Relaxed structures: C10H2CuF12O4

Hydrostatic pressure was applied to C10H2CuF12O4. The atoms and the lattice relaxed at each pressure.

C10H2CuF12O4 (P-1), spin-polarized, relaxed in r2SCAN+D3(BJ) (our DFT code) (doubtful: two programs disagree under rVV10):
{"group": "P-1", "cell": {"a": 5.294, "b": 5.762, "c": 11.458, "alpha": 98.24, "beta": 102.45, "gamma": 93.62}, "sites": [["C", "2i", 0.1407, 0.7612, 0.8742], ["C", "2i", 0.1679, 0.6126, 0.7556], ["C", "2i", 0.3614, 0.4599, 0.7622], ["C", "2i", 0.3804, 0.8395, 0.3267], ["C", "2i", 0.4088, 0.3327, 0.658], ["Cu", "1g", 0, 0.5, 0.5], ["F", "2i", 0.1083, 0.2227, 0.123], ["F", "2i", 0.2088, 0.7835, 0.2203], ["F", "2i", 0.2479, 0.8439, 0.4144], ["F", "2i", 0.2538, 0.6708, 0.9718], ["F", "2i", 0.2551, 0.9801, 0.8842], ["F", "2i", 0.491, 0.0576, 0.3331], ["H", "2i", 0.4783, 0.4421, 0.8491], ["O", "2i", 0.0113, 0.6524, 0.6627], ["O", "2i", 0.2944, 0.3323, 0.5497]]}

C10H2CuF12O4 (P-1), spin-polarized, relaxed in rVV10 (our DFT code) (doubtful: two programs disagree under rVV10):
{"group": "P-1", "cell": {"a": 5.233, "b": 5.791, "c": 11.487, "alpha": 98.54, "beta": 102.06, "gamma": 93.39}, "sites": [["C", "2i", 0.1426, 0.7612, 0.8777], ["C", "2i", 0.1695, 0.6131, 0.7579], ["C", "2i", 0.3657, 0.4591, 0.7631], ["C", "2i", 0.3728, 0.8449, 0.3259], ["C", "2i", 0.4161, 0.3309, 0.6586], ["Cu", "1g", 0, 0.5, 0.5], ["F", "2i", 0.1124, 0.2203, 0.1179], ["F", "2i", 0.1971, 0.7889, 0.2182], ["F", "2i", 0.235, 0.8548, 0.4147], ["F", "2i", 0.2579, 0.6676, 0.9757], ["F", "2i", 0.2614, 0.9821, 0.8891], ["F", "2i", 0.4898, 0.0635, 0.3316], ["H", "2i", 0.483, 0.44, 0.8501], ["O", "2i", 0.0091, 0.6545, 0.6652], ["O", "2i", 0.3034, 0.3316, 0.5493]]}

C10H2CuF12O4 (P-1), spin-polarized, relaxed in optPBE-vdW (VASP):
{"group": "P-1", "cell": {"a": 5.222, "b": 5.81, "c": 11.549, "alpha": 99.0, "beta": 101.96, "gamma": 93.3}, "sites": [["C", "2i", 0.1377, 0.7602, 0.8778], ["C", "2i", 0.1655, 0.6118, 0.7581], ["C", "2i", 0.3612, 0.4571, 0.7635], ["C", "2i", 0.3749, 0.8457, 0.3255], ["C", "2i", 0.4146, 0.3307, 0.6592], ["Cu", "1g", 0, 0.5, 0.5], ["F", "2i", 0.1185, 0.2181, 0.1182], ["F", "2i", 0.1993, 0.7901, 0.2177], ["F", "2i", 0.2345, 0.8574, 0.4135], ["F", "2i", 0.2496, 0.6652, 0.9753], ["F", "2i", 0.2608, 0.9803, 0.8907], ["F", "2i", 0.4942, 0.064, 0.3318], ["H", "2i", 0.4759, 0.4367, 0.8502], ["O", "2i", 0.0067, 0.654, 0.6656], ["O", "2i", 0.305, 0.3333, 0.5502]]}

C10H2CuF12O4 (P-1), spin-polarized, relaxed in r2SCAN+D3(BJ)-ATM (our DFT code):
{"group": "P-1", "cell": {"a": 5.318, "b": 5.78, "c": 11.478, "alpha": 98.26, "beta": 102.55, "gamma": 93.53}, "sites": [["C", "2i", 0.1406, 0.7609, 0.8736], ["C", "2i", 0.168, 0.6127, 0.7552], ["C", "2i", 0.3611, 0.4607, 0.762], ["C", "2i", 0.3815, 0.838, 0.3267], ["C", "2i", 0.408, 0.3334, 0.658], ["Cu", "1g", 0, 0.5, 0.5], ["F", "2i", 0.1075, 0.2233, 0.1239], ["F", "2i", 0.2101, 0.7816, 0.2204], ["F", "2i", 0.2503, 0.8424, 0.4144], ["F", "2i", 0.2535, 0.6711, 0.9712], ["F", "2i", 0.2539, 0.9792, 0.8837], ["F", "2i", 0.4909, 0.0555, 0.3328], ["H", "2i", 0.4781, 0.4433, 0.8489], ["O", "2i", 0.0118, 0.6522, 0.6624], ["O", "2i", 0.2932, 0.3324, 0.5498]]}

C10H2CuF12O4 (P-1), at 1 GPa, spin-polarized, relaxed in r2SCAN+D3(BJ) (our DFT code) (doubtful: two programs disagree under rVV10):
{"group": "P-1", "cell": {"a": 5.027, "b": 5.696, "c": 11.255, "alpha": 98.01, "beta": 100.98, "gamma": 94.19}, "sites": [["C", "2i", 0.1349, 0.7553, 0.8796], ["C", "2i", 0.1606, 0.6051, 0.7587], ["C", "2i", 0.359, 0.4479, 0.7642], ["C", "2i", 0.373, 0.8561, 0.3268], ["C", "2i", 0.4151, 0.324, 0.6582], ["Cu", "1g", 0, 0.5, 0.5], ["F", "2i", 0.1246, 0.2218, 0.1145], ["F", "2i", 0.2022, 0.8075, 0.2179], ["F", "2i", 0.2231, 0.8603, 0.4137], ["F", "2i", 0.2479, 0.6599, 0.9771], ["F", "2i", 0.2637, 0.9741, 0.8891], ["F", "2i", 0.4998, 0.0745, 0.3366], ["H", "2i", 0.4738, 0.4243, 0.8517], ["O", "2i", 0.0003, 0.648, 0.6655], ["O", "2i", 0.3072, 0.3322, 0.5487]]}

C10H2CuF12O4 (P-1), at 1 GPa, spin-polarized, relaxed in rVV10 (our DFT code) (doubtful: two programs disagree under rVV10):
{"group": "P-1", "cell": {"a": 4.994, "b": 5.738, "c": 11.324, "alpha": 98.09, "beta": 100.82, "gamma": 93.96}, "sites": [["C", "2i", 0.1369, 0.7523, 0.8815], ["C", "2i", 0.1624, 0.6035, 0.7601], ["C", "2i", 0.3629, 0.4456, 0.7644], ["C", "2i", 0.3672, 0.8611, 0.3262], ["C", "2i", 0.4213, 0.3217, 0.6586], ["Cu", "1g", 0, 0.5, 0.5], ["F", "2i", 0.1277, 0.2234, 0.1113], ["F", "2i", 0.1926, 0.8134, 0.2163], ["F", "2i", 0.2128, 0.8698, 0.4138], ["F", "2i", 0.2521, 0.6538, 0.9794], ["F", "2i", 0.269, 0.9726, 0.8922], ["F", "2i", 0.4998, 0.0797, 0.3354], ["H", "2i", 0.4779, 0.4203, 0.8519], ["O", "2i", 0.0016, 0.3518, 0.3327], ["O", "2i", 0.3151, 0.3315, 0.5486]]}

C10H2CuF12O4 (P-1), at 1 GPa, spin-polarized, relaxed in r2SCAN+D3(BJ)-ATM (our DFT code):
{"group": "P-1", "cell": {"a": 5.043, "b": 5.707, "c": 11.278, "alpha": 98.06, "beta": 101.13, "gamma": 94.17}, "sites": [["C", "2i", 0.1347, 0.7551, 0.879], ["C", "2i", 0.1606, 0.605, 0.7584], ["C", "2i", 0.3584, 0.4481, 0.764], ["C", "2i", 0.3742, 0.8553, 0.3267], ["C", "2i", 0.414, 0.3241, 0.6583], ["Cu", "1g", 0, 0.5, 0.5], ["F", "2i", 0.1242, 0.2226, 0.1154], ["F", "2i", 0.2036, 0.8064, 0.2178], ["F", "2i", 0.2251, 0.8592, 0.4133], ["F", "2i", 0.2476, 0.6602, 0.9766], ["F", "2i", 0.2626, 0.9737, 0.8887], ["F", "2i", 0.4999, 0.9264, 0.6635], ["H", "2i", 0.4731, 0.4248, 0.8515], ["O", "2i", 0.0008, 0.6479, 0.6652], ["O", "2i", 0.306, 0.332, 0.5489]]}

C10H2CuF12O4 (P-1), at 2 GPa, spin-polarized, relaxed in r2SCAN+D3(BJ) (our DFT code) (doubtful: two programs disagree under rVV10):
{"group": "P-1", "cell": {"a": 4.844, "b": 5.68, "c": 11.138, "alpha": 97.85, "beta": 100.0, "gamma": 94.64}, "sites": [["C", "2i", 0.1292, 0.7498, 0.8824], ["C", "2i", 0.1525, 0.5976, 0.7605], ["C", "2i", 0.354, 0.4379, 0.7654], ["C", "2i", 0.3724, 0.8688, 0.3269], ["C", "2i", 0.4166, 0.3168, 0.6585], ["Cu", "1g", 0, 0.5, 0.5], ["F", "2i", 0.1378, 0.2252, 0.1084], ["F", "2i", 0.2042, 0.8276, 0.2161], ["F", "2i", 0.2084, 0.8723, 0.4124], ["F", "2i", 0.2468, 0.6548, 0.9802], ["F", "2i", 0.2655, 0.968, 0.8895], ["F", "2i", 0.4872, 0.9141, 0.6599], ["H", "2i", 0.4667, 0.4104, 0.8533], ["O", "2i", 0.0111, 0.3585, 0.3328], ["O", "2i", 0.3151, 0.3318, 0.5485]]}

C10H2CuF12O4 (P-1), at 2 GPa, spin-polarized, relaxed in rVV10 (our DFT code) (doubtful: two programs disagree under rVV10):
{"group": "P-1", "cell": {"a": 4.819, "b": 5.742, "c": 11.197, "alpha": 97.94, "beta": 99.65, "gamma": 94.37}, "sites": [["C", "2i", 0.1306, 0.7486, 0.8841], ["C", "2i", 0.1541, 0.5975, 0.7619], ["C", "2i", 0.3578, 0.4379, 0.7657], ["C", "2i", 0.3673, 0.8713, 0.3264], ["C", "2i", 0.4228, 0.3164, 0.6589], ["Cu", "1g", 0, 0.5, 0.5], ["F", "2i", 0.1415, 0.2245, 0.1054], ["F", "2i", 0.1953, 0.8307, 0.2151], ["F", "2i", 0.1995, 0.8802, 0.4133], ["F", "2i", 0.2495, 0.6516, 0.9825], ["F", "2i", 0.2703, 0.9673, 0.892], ["F", "2i", 0.4863, 0.9128, 0.6614], ["H", "2i", 0.4706, 0.4095, 0.8535], ["O", "2i", 0.0132, 0.3577, 0.331], ["O", "2i", 0.3228, 0.3319, 0.5483]]}

C10H2CuF12O4 (P-1), at 2 GPa, spin-polarized, relaxed in r2SCAN+D3(BJ)-ATM (our DFT code):
{"group": "P-1", "cell": {"a": 4.854, "b": 5.69, "c": 11.148, "alpha": 97.85, "beta": 100.04, "gamma": 94.59}, "sites": [["C", "2i", 0.1289, 0.7495, 0.882], ["C", "2i", 0.1525, 0.5975, 0.7603], ["C", "2i", 0.3536, 0.438, 0.7653], ["C", "2i", 0.3731, 0.8682, 0.3268], ["C", "2i", 0.416, 0.3169, 0.6585], ["Cu", "1g", 0, 0.5, 0.5], ["F", "2i", 0.1378, 0.2258, 0.1089], ["F", "2i", 0.2051, 0.8269, 0.2162], ["F", "2i", 0.2096, 0.8715, 0.4123], ["F", "2i", 0.2463, 0.6547, 0.9799], ["F", "2i", 0.2644, 0.9674, 0.8893], ["F", "2i", 0.4873, 0.915, 0.66], ["H", "2i", 0.4662, 0.4106, 0.8531], ["O", "2i", 0.0107, 0.3585, 0.333], ["O", "2i", 0.3143, 0.3317, 0.5485]]}

C10H2CuF12O4 (P-1), at 3 GPa, spin-polarized, relaxed in r2SCAN+D3(BJ) (our DFT code) (doubtful: two programs disagree under rVV10):
{"group": "P-1", "cell": {"a": 4.702, "b": 5.685, "c": 11.03, "alpha": 97.67, "beta": 99.03, "gamma": 94.89}, "sites": [["C", "2i", 0.1243, 0.7463, 0.8846], ["C", "2i", 0.1457, 0.5923, 0.7621], ["C", "2i", 0.3502, 0.4313, 0.7665], ["C", "2i", 0.3726, 0.8778, 0.3271], ["C", "2i", 0.418, 0.3121, 0.6587], ["Cu", "1g", 0, 0.5, 0.5], ["F", "2i", 0.1489, 0.2272, 0.1031], ["F", "2i", 0.1979, 0.882, 0.4123], ["F", "2i", 0.2065, 0.8427, 0.2153], ["F", "2i", 0.2465, 0.6528, 0.9827], ["F", "2i", 0.2656, 0.9633, 0.8891], ["F", "2i", 0.4757, 0.9078, 0.6576], ["H", "2i", 0.4611, 0.4011, 0.8547], ["O", "2i", 0.021, 0.3639, 0.3314], ["O", "2i", 0.3218, 0.3321, 0.5483]]}

C10H2CuF12O4 (P-1), at 3 GPa, spin-polarized, relaxed in rVV10 (our DFT code) (doubtful: two programs disagree under rVV10):
{"group": "P-1", "cell": {"a": 4.715, "b": 5.715, "c": 11.111, "alpha": 97.78, "beta": 99.06, "gamma": 94.72}, "sites": [["C", "2i", 0.1254, 0.7446, 0.886], ["C", "2i", 0.147, 0.5917, 0.7633], ["C", "2i", 0.352, 0.4299, 0.7668], ["C", "2i", 0.3691, 0.88, 0.3264], ["C", "2i", 0.4219, 0.3109, 0.6593], ["Cu", "1g", 0, 0.5, 0.5], ["F", "2i", 0.1512, 0.2282, 0.1013], ["F", "2i", 0.1927, 0.8878, 0.4126], ["F", "2i", 0.1991, 0.844, 0.2138], ["F", "2i", 0.2485, 0.6485, 0.9847], ["F", "2i", 0.2691, 0.9639, 0.8919], ["F", "2i", 0.4764, 0.9041, 0.6592], ["H", "2i", 0.4623, 0.3984, 0.8549], ["O", "2i", 0.0219, 0.3625, 0.3299], ["O", "2i", 0.3272, 0.3315, 0.5483]]}

C10H2CuF12O4 (P-1), at 3 GPa, spin-polarized, relaxed in r2SCAN+D3(BJ)-ATM (our DFT code):
{"group": "P-1", "cell": {"a": 4.713, "b": 5.692, "c": 11.042, "alpha": 97.7, "beta": 99.12, "gamma": 94.86}, "sites": [["C", "2i", 0.124, 0.7462, 0.8843], ["C", "2i", 0.1456, 0.5923, 0.7619], ["C", "2i", 0.3496, 0.4314, 0.7664], ["C", "2i", 0.3734, 0.8772, 0.327], ["C", "2i", 0.4172, 0.3122, 0.6588], ["Cu", "1g", 0, 0.5, 0.5], ["F", "2i", 0.1489, 0.2277, 0.1037], ["F", "2i", 0.1991, 0.8812, 0.412], ["F", "2i", 0.2076, 0.842, 0.2152], ["F", "2i", 0.246, 0.653, 0.9825], ["F", "2i", 0.2646, 0.963, 0.889], ["F", "2i", 0.4756, 0.9084, 0.6575], ["H", "2i", 0.4604, 0.4013, 0.8546], ["O", "2i", 0.0207, 0.3638, 0.3316], ["O", "2i", 0.3209, 0.3319, 0.5484]]}

C10H2CuF12O4 (P-1), at 4 GPa, spin-polarized, relaxed in r2SCAN+D3(BJ) (our DFT code) (doubtful: two programs disagree under rVV10):
{"group": "P-1", "cell": {"a": 4.614, "b": 5.665, "c": 10.956, "alpha": 97.63, "beta": 98.52, "gamma": 95.14}, "sites": [["C", "2i", 0.1215, 0.7452, 0.8863], ["C", "2i", 0.1412, 0.5893, 0.7633], ["C", "2i", 0.3478, 0.4274, 0.7675], ["C", "2i", 0.3726, 0.8835, 0.3272], ["C", "2i", 0.4191, 0.3093, 0.6591], ["Cu", "1g", 0, 0.5, 0.5], ["F", "2i", 0.1557, 0.2274, 0.0995], ["F", "2i", 0.1918, 0.8883, 0.4124], ["F", "2i", 0.2073, 0.8516, 0.2146], ["F", "2i", 0.2469, 0.6526, 0.9848], ["F", "2i", 0.2666, 0.9623, 0.8891], ["F", "2i", 0.4682, 0.9028, 0.6562], ["H", "2i", 0.4577, 0.3956, 0.856], ["O", "2i", 0.0281, 0.3672, 0.3303], ["O", "2i", 0.3264, 0.3325, 0.5483]]}

C10H2CuF12O4 (P-1), at 4 GPa, spin-polarized, relaxed in rVV10 (our DFT code) (doubtful: two programs disagree under rVV10):
{"group": "P-1", "cell": {"a": 4.63, "b": 5.7, "c": 11.039, "alpha": 97.73, "beta": 98.55, "gamma": 94.98}, "sites": [["C", "2i", 0.1222, 0.7431, 0.8875], ["C", "2i", 0.1419, 0.5885, 0.7644], ["C", "2i", 0.3485, 0.4256, 0.7677], ["C", "2i", 0.3699, 0.8856, 0.3265], ["C", "2i", 0.4221, 0.3079, 0.6597], ["Cu", "1g", 0, 0.5, 0.5], ["F", "2i", 0.1583, 0.2289, 0.098], ["F", "2i", 0.1871, 0.8936, 0.4124], ["F", "2i", 0.2013, 0.853, 0.2131], ["F", "2i", 0.2486, 0.6484, 0.9866], ["F", "2i", 0.2693, 0.9624, 0.8916], ["F", "2i", 0.4683, 0.8993, 0.6576], ["H", "2i", 0.4575, 0.3924, 0.8562], ["O", "2i", 0.029, 0.3659, 0.329], ["O", "2i", 0.3311, 0.3316, 0.5483]]}

C10H2CuF12O4 (P-1), at 4 GPa, spin-polarized, relaxed in optPBE-vdW (VASP):
{"group": "P-1", "cell": {"a": 4.645, "b": 5.738, "c": 11.1, "alpha": 97.95, "beta": 98.47, "gamma": 94.8}, "sites": [["C", "2i", 0.1191, 0.7424, 0.8864], ["C", "2i", 0.1397, 0.5878, 0.764], ["C", "2i", 0.3455, 0.4253, 0.7675], ["C", "2i", 0.373, 0.8845, 0.3267], ["C", "2i", 0.4197, 0.3084, 0.6598], ["Cu", "1g", 0, 0.5, 0.5], ["F", "2i", 0.1617, 0.2295, 0.0991], ["F", "2i", 0.1897, 0.8934, 0.4123], ["F", "2i", 0.2047, 0.8521, 0.2136], ["F", "2i", 0.2453, 0.6492, 0.9855], ["F", "2i", 0.2653, 0.961, 0.8906], ["F", "2i", 0.4655, 0.9013, 0.6573], ["H", "2i", 0.4525, 0.3918, 0.8554], ["O", "2i", 0.0302, 0.3668, 0.3292], ["O", "2i", 0.3302, 0.3326, 0.549]]}

C10H2CuF12O4 (P-1), at 4 GPa, spin-polarized, relaxed in r2SCAN+D3(BJ)-ATM (our DFT code):
{"group": "P-1", "cell": {"a": 4.623, "b": 5.672, "c": 10.965, "alpha": 97.65, "beta": 98.58, "gamma": 95.11}, "sites": [["C", "2i", 0.1212, 0.745, 0.886], ["C", "2i", 0.1411, 0.5893, 0.7631], ["C", "2i", 0.3474, 0.4275, 0.7674], ["C", "2i", 0.3732, 0.883, 0.3272], ["C", "2i", 0.4184, 0.3094, 0.6591], ["Cu", "1g", 0, 0.5, 0.5], ["F", "2i", 0.1557, 0.2279, 0.1], ["F", "2i", 0.1927, 0.8876, 0.4122], ["F", "2i", 0.2082, 0.8511, 0.2146], ["F", "2i", 0.2464, 0.6526, 0.9845], ["F", "2i", 0.2656, 0.9619, 0.889], ["F", "2i", 0.4682, 0.9034, 0.6561], ["H", "2i", 0.4572, 0.3959, 0.8559], ["O", "2i", 0.0278, 0.3672, 0.3305], ["O", "2i", 0.3256, 0.3323, 0.5483]]}
